Relaxed structures: Al

The outermost plane of Al on both faces of a (0001) film of Al was replaced by Fe, Ni or Cu. The film has 5 atoms in its cell. They relaxed, at the in-plane lattice that an earlier step gave it.

A (0001) film of Al, about 12 Å thick, relaxed in PBE (VASP):
5
Lattice="2.8537 0 0 -1.4269 2.4714 0 0 0 22.3891" pbc="T T F"
Al 0 0 6.45
Al 1.427 0.824 8.835
Al 0 0 11.195
Al 0 1.648 13.554
Al 0 0 15.939

A (0001) film of Al, about 12 Å thick, with Fe for the outermost Al, spin-polarized, relaxed in PBE (VASP):
5
Lattice="2.8537 0 0 -1.4269 2.4714 0 0 0 22.4911" pbc="T T F"
Fe 0 0 6.991
Al 1.427 0.824 8.926
Al 0 0 11.246
Al 0 1.648 13.565
Fe 0 0 15.5

A (0001) film of Al, about 12 Å thick, with Ni for the outermost Al, relaxed in PBE (VASP):
5
Lattice="2.8537 0 0 -1.4269 2.4714 0 0 0 22.4911" pbc="T T F"
Ni 0 0 7.207
Al 1.427 0.824 8.933
Al 0 0 11.246
Al 0 1.648 13.558
Ni 0 0 15.284

A (0001) film of Al, about 12 Å thick, with Cu for the outermost Al, relaxed in PBE (VASP):
5
Lattice="2.8537 0 0 -1.4269 2.4714 0 0 0 22.4911" pbc="T T F"
Cu 0 0 6.998
Al 1.427 0.824 8.944
Al 0 0 11.246
Al 0 1.648 13.547
Cu 0 0 15.493
